Relaxed structures: LaTe2S

Sheets with different numbers of (010) layers were taken from layered LaTe2S, stacked as in the bulk. Indices refer to the conventional cell of the ordered crystal (Cmcm). Each sheet stands free in vacuum, and its atoms and in-plane lattice relaxed.

LaTe2S (Cmcm), relaxed in rVV10 (our DFT code):
{"group": "Cmcm", "cell": {"a": 4.322, "b": 25.526, "c": 4.326}, "sites": [["La", "4c", 0, 0.1823, 0.25], ["S", "4c", 0, 0.2955, 0.25], ["Te", "4c", 0, 0.0745, 0.75], ["Te", "4c", 0, 0.4254, 0.75]]}

LaTe2S (Cmcm), relaxed in optB88-vdW (SIESTA):
{"group": "Cmcm", "cell": {"a": 4.332, "b": 25.262, "c": 4.334}, "sites": [["La", "4c", 0, 0.1822, 0.75], ["S", "4c", 0, 0.2961, 0.75], ["Te", "4c", 0, 0.0732, 0.25], ["Te", "4c", 0, 0.4266, 0.25]]}

A sheet of LaTe2S (Cmcm), 1 layer, relaxed in r2SCAN+D3(BJ) (our DFT code):
8
Lattice="4.2722 0 0 0 4.2722 0 0 0 21.9589" pbc="T T F"
Te 0 1.068 6.553
Te 2.136 3.204 6.553
La 0 3.204 9.257
S 2.136 1.068 9.833
S 0 3.204 12.126
La 2.136 1.068 12.702
Te 0 1.068 15.405
Te 2.136 3.204 15.405

A sheet of LaTe2S (Cmcm), 1 layer, relaxed in rVV10 (our DFT code):
8
Lattice="4.3316 0 0 0 4.3318 0 0 0 21.9589" pbc="T T F"
Te 0 1.083 6.506
Te 2.166 3.249 6.506
La 0 3.249 9.252
S 2.166 1.083 9.818
S 0 3.249 12.14
La 2.166 1.083 12.707
Te 0 1.083 15.453
Te 2.166 3.249 15.453

A sheet of LaTe2S (Cmcm), 1 layer, relaxed in optB88-vdW (SIESTA):
8
Lattice="4.3379 0 0 0 4.3379 0 0 0 21.9589" pbc="T T F"
Te 0 1.084 6.525
Te 2.169 3.253 6.525
La 0 3.253 9.269
S 2.169 1.084 9.816
S 0 3.253 12.143
La 2.169 1.084 12.69
Te 0 1.084 15.434
Te 2.169 3.253 15.434

A sheet of LaTe2S (Cmcm), 2 layers, relaxed in r2SCAN+D3(BJ) (our DFT code):
16
Lattice="4.2675 0 0 0 4.2679 0 0 0 34.722" pbc="T T F"
Te 0 1.067 6.634
Te 2.134 3.201 6.634
La 0 3.201 9.342
S 2.134 1.067 9.915
S 0 3.201 12.207
La 2.134 1.067 12.788
Te 0 1.067 15.486
Te 2.134 3.201 15.487
Te 2.134 1.067 19.235
Te 0 3.201 19.236
La 2.134 3.201 21.934
S 0 1.067 22.515
S 2.134 3.201 24.807
La 0 1.067 25.38
Te 2.134 1.067 28.088
Te 0 3.201 28.088

A sheet of LaTe2S (Cmcm), 2 layers, relaxed in rVV10 (our DFT code):
16
Lattice="4.3305 0 0 0 4.3309 0 0 0 34.722" pbc="T T F"
Te 0 1.083 6.511
Te 2.165 3.248 6.511
La 0 3.248 9.261
S 2.165 1.083 9.825
S 0 3.248 12.146
La 2.165 1.083 12.717
Te 0 1.083 15.459
Te 2.165 3.248 15.461
Te 2.165 1.083 19.261
Te 0 3.248 19.263
La 2.165 3.248 22.005
S 0 1.083 22.576
S 2.165 3.248 24.897
La 0 1.083 25.461
Te 2.165 1.083 28.211
Te 0 3.248 28.211

A sheet of LaTe2S (Cmcm), 2 layers, relaxed in optB88-vdW (SIESTA):
16
Lattice="4.3376 0 0 0 4.3381 0 0 0 34.722" pbc="T T F"
Te 0 1.085 6.576
Te 2.169 3.254 6.576
La 0 3.254 9.325
S 2.169 1.085 9.87
S 0 3.254 12.196
La 2.169 1.085 12.749
Te 0 1.085 15.491
Te 2.169 3.254 15.496
Te 2.169 1.085 19.226
Te 0 3.254 19.231
La 2.169 3.254 21.973
S 0 1.085 22.526
S 2.169 3.254 24.852
La 0 1.085 25.397
Te 2.169 1.085 28.146
Te 0 3.254 28.146
